Relaxed structures: Sn3Ge2Si7

In Sn3Ge2Si7, a fraction x of the Ge atoms was replaced by C. Every composition used one cell of 12 atoms with 2 of these sites, and the atoms and the lattice relaxed.

Sn3Ge2Si7 (Cm), relaxed in PBEsol (VASP):
{"group": "Cm", "cell": {"a": 13.392, "b": 4.024, "c": 11.545, "beta": 114.91}, "sites": [["Ge", "2a", 0.1654, 0, 0.2179], ["Ge", "2a", 0.3204, 0.5, 0.5169], ["Si", "2a", 0.0006, 0, 0.2593], ["Si", "2a", 0.1639, 0.5, 0.5682], ["Si", "2a", 0.1713, 0, 0.6848], ["Si", "2a", 0.1784, 0.5, 0.1096], ["Si", "2a", 0.3333, 0, 0.4087], ["Si", "2a", 0.3345, 0.5, 0.0677], ["Si", "2a", 0.4978, 0, 0.3741], ["Sn", "2a", 0.0146, 0.5, 0.8934], ["Sn", "2a", 0.3206, 0, 0.9226], ["Sn", "2a", 0.4991, 0.5, 0.7267]]}

Sn3C2Si7 (Cm), unstable to distortion according to a learned potential, relaxed in PBEsol (VASP):
{"group": "Cm", "cell": {"a": 11.683, "b": 3.204, "c": 11.79, "beta": 98.42}, "sites": [["C", "2a", 0.2158, 0, 0.2542], ["C", "2a", 0.2817, 0.5, 0.4864], ["Si", "2a", 0.0532, 0, 0.2576], ["Si", "2a", 0.115, 0, 0.6758], ["Si", "2a", 0.1373, 0.5, 0.5384], ["Si", "2a", 0.2352, 0.5, 0.1669], ["Si", "2a", 0.3033, 0, 0.4045], ["Si", "2a", 0.4191, 0.5, 0.0906], ["Si", "2a", 0.4975, 0, 0.3799], ["Sn", "2a", 0.0675, 0.5, 0.9769], ["Sn", "2a", 0.2834, 0, 0.8546], ["Sn", "2a", 0.391, 0.5, 0.6642]]}
